Relaxed structures: Mg2SnGeO6

In Mg2SnGeO6, a fraction x of the Sn atoms was replaced by Si. Every composition used one cell of 20 atoms with 2 of these sites, and the atoms and the lattice relaxed.

Mg2SiGeO6 (P1), relaxed in PBEsol (VASP):
20
Lattice="5.7585 0.0002 0.0002 1.4396 1.4574 5.8114 2.8798 -6.071 -0.1264" pbc="T T T"
O 4.32 -4.494 -0.047
O 7.199 -4.494 -0.047
Ge 2.88 -4.615 1.041
Ge 5.759 -4.615 1.042
Mg 1.44 -1.455 1.684
Mg 4.319 -1.455 1.684
O 2.88 -3.117 2.003
O 5.759 -3.117 2.003
O 2.879 0.014 2.123
O 5.759 0.014 2.123
O 4.319 -1.925 3.73
O 7.198 -1.925 3.73
Si 5.759 -3.13 3.798
Si 8.638 -3.13 3.798
O 4.32 -4.191 3.908
O 7.199 -4.191 3.908
Mg 4.318 -0.051 4.519
Mg 7.198 -0.051 4.52
O 2.879 -0.103 5.665
O 5.758 -0.103 5.665
